Relaxed structures: SrRhNiGa2

One point defect at a time was put into SrRhNiGa2: Sr-on-Rh antisite; C interstitial. The perfect cell has 25 atoms. Its lattice was held, and the atoms relaxed.

SrRhNiGa2 (I-4m2), relaxed in PBEsol:
{"group": "I-4m2", "cell": {"a": 4.11, "c": 10.731}, "sites": [["Ga", "4e", 0, 0, 0.3683], ["Ni", "2c", 0, 0.5, 0.25], ["Rh", "2d", 0, 0.5, 0.75], ["Sr", "2a", 0, 0, 0]]}

A neutral Sr-on-Rh antisite in SrRhNiGa2 (I-4m2), 25-atom cell, relaxed in r2SCAN:
{"group": "I-4", "cell": {"a": 9.296, "c": 10.788}, "sites": [["Ga", "4f", 0, 0.5, 0.1087], ["Ga", "8g", 0.0957, 0.7951, 0.8834], ["Ga", "8g", 0.11, 0.7767, 0.6342], ["Ni", "2a", 0, 0, 0], ["Ni", "8g", 0.0998, 0.302, 0.5014], ["Rh", "8g", 0.1048, 0.2945, 0.0026], ["Sr", "2b", 0, 0, 0.5], ["Sr", "2d", 0, 0.5, 0.75], ["Sr", "8g", 0.0937, 0.7923, 0.2436]]}

A neutral Sr-on-Rh antisite in SrRhNiGa2 (I-4m2), 25-atom cell, relaxed in PBEsol:
{"group": "I-4", "cell": {"a": 9.189, "c": 10.731}, "sites": [["Ga", "4e", 0, 0, 0.3662], ["Ga", "8g", 0.0954, 0.2941, 0.132], ["Ga", "8g", 0.1095, 0.2771, 0.8867], ["Ni", "2c", 0, 0.5, 0.25], ["Ni", "8g", 0.0987, 0.8022, 0.7498], ["Rh", "8g", 0.1053, 0.7962, 0.254], ["Sr", "2a", 0, 0, 0], ["Sr", "2d", 0, 0.5, 0.75], ["Sr", "8g", 0.0936, 0.2943, 0.4936]]}

A neutral C interstitial in SrRhNiGa2 (I-4m2), 25-atom cell, relaxed in r2SCAN:
26
Lattice="-2.0787 6.2362 5.3941 -6.2362 -2.0787 -5.3941 2.0787 -6.2362 5.3941" pbc="T T T"
Ni -4.267 -2.111 -2.731
Rh -6.313 -0.081 -2.703
Sr -4.196 -0.05 -0.009
Sr -4.25 -4.191 0.114
Ga -2.153 -6.248 1.444
Ga -1.999 -2.073 1.36
Ga -2.154 1.894 1.409
Ga -6.289 2.062 1.375
Ni -2.013 -4.147 2.669
C -5.312 -3.241 2.702
Rh 0.007 -2.11 2.712
Rh -3.988 -1.926 2.706
Ni -2.071 -0.052 2.732
Ni -6.232 0.043 2.715
Rh -4.26 2.009 2.677
Ga 0.013 -4.207 3.945
Ga -4.022 -4.247 3.976
Ga -0.035 -0.047 3.992
Ga -4.349 4.063 3.98
Ga -4.172 0.059 4.061
Sr -2.097 -2.108 5.422
Sr -2.101 2.064 5.368
Ga -0.102 0.116 6.824
Ni -0.298 -2.365 8.084
Rh -2.175 -0.076 8.107
Sr -0.008 -0.053 10.678

A neutral C interstitial in SrRhNiGa2 (I-4m2), 25-atom cell, relaxed in PBEsol:
26
Lattice="-2.0548 6.1644 5.3654 -6.1644 -2.0548 -5.3654 2.0548 -6.1644 5.3654" pbc="T T T"
Ni -4.221 -2.094 -2.717
Rh -6.243 -0.089 -2.688
Sr -4.149 -0.051 -0.018
Sr -4.203 -4.142 0.13
Ga -1.97 -2.043 1.316
Ga -6.22 2.036 1.327
Ga -2.127 -6.177 1.414
Ga -2.128 1.865 1.358
Ni -1.985 -4.09 2.651
C -5.249 -3.195 2.684
Rh 0.008 -2.083 2.7
Rh -3.934 -1.886 2.69
Ni -6.163 0.045 2.703
Ni -2.042 -0.047 2.724
Rh -4.215 1.975 2.656
Ga -3.977 -4.197 3.97
Ga 0.012 -4.155 3.961
Ga -0.032 -0.05 4.016
Ga -4.304 4.007 3.989
Ga -4.126 0.065 4.082
Sr -2.077 2.043 5.338
Sr -2.074 -2.084 5.399
Ga -0.102 0.116 6.761
Ni -0.299 -2.351 8.04
Rh -2.148 -0.077 8.071
Sr -0.004 -0.054 10.607
